Relaxed structures: CoPtSi2

In CoPtSi2, every Pt atom was replaced by Ni or Pd. Each began in the structure of CoPtSi2, and the atoms and the lattice relaxed within its symmetry.

CoNiSi2 (P21), held on the lattice of CoPtSi2, relaxed in r2SCAN (VASP):
{"group": "P2_1", "cell": {"a": 4.519, "b": 4.64, "c": 4.778, "beta": 91.3}, "sites": [["Co", "2a", 0.1359, 0.634, 0.8787], ["Ni", "2a", 0.3671, 0.3691, 0.3843], ["Si", "2a", 0.1504, 0.8423, 0.4124], ["Si", "2a", 0.3406, 0.1546, 0.9189]]}

CoNiSi2 (P21), held on the lattice of CoPtSi2, relaxed in PBEsol (VASP):
{"group": "P2_1", "cell": {"a": 4.551, "b": 4.64, "c": 4.712, "beta": 91.44}, "sites": [["Co", "2a", 0.1397, 0.6387, 0.8836], ["Ni", "2a", 0.3633, 0.3644, 0.39], ["Si", "2a", 0.1513, 0.8416, 0.408], ["Si", "2a", 0.3407, 0.1553, 0.9154]]}
